Trigonal VMoCl6 from first principles

VMoCl6 was built from VMoBr6 (P-31m; itself made from MoBr3 by substitution) by replacing Br by Cl.

How was it computed?
The geometry is from rVV10 (our DFT code, 420 eV cutoff) under symmetry constraints. Single-point runs followed with the hybrid HSE06 (our DFT code).

Computing times, on virtual CPUs of a shared Intel Xeon (Granite Rapids) server
Method | k-points | One run
rVV10 (our DFT code) | 7×7×7 | 2.5 min on 2 CPUs
HSE06 (our DFT code) | 4×4×4 | 89 s on 8 CPUs
One run is the wall time to compute the 8-atom cell from scratch, at fixed geometry with those k-points, plus any analysis of its bands, orbitals and charges, which differs between methods.

The density of states is a broadened average over interpolated bands, and can be 20% or more from the value at the Fermi level itself. rVV10 often misses the gap of magnetic compounds like this one. The spins were started parallel, and another order may lie lower. The geometry comes from the rVV10 functional, which tends to make lattice constants too large, by up to about 3%.

Where are the atoms?
The crystal is trigonal, P-31m (No. 162), with a = 6.109 Å, c = 5.839 Å. Its sites are V 1b (0, 0, 1/2); Cl 6k (0, 0.3163, 0.255); Mo 1a (0, 0, 0).

What does the calculation predict?
Formation energy (eV/atom): rVV10 gives −1.249
Spin moment per atom (μB): rVV10 gives 0.45, HSE06 gives 0.62
Volume per atom (Å³): rVV10 gives 23.59
Density of states at E_F (states/eV per atom): rVV10 gives 0.59

It has no band gap in rVV10, and the states at the Fermi level are mainly V d and Mo d. Local-orbital LDA in the program CP2K has no result, as it didn't converge within the allowed steps.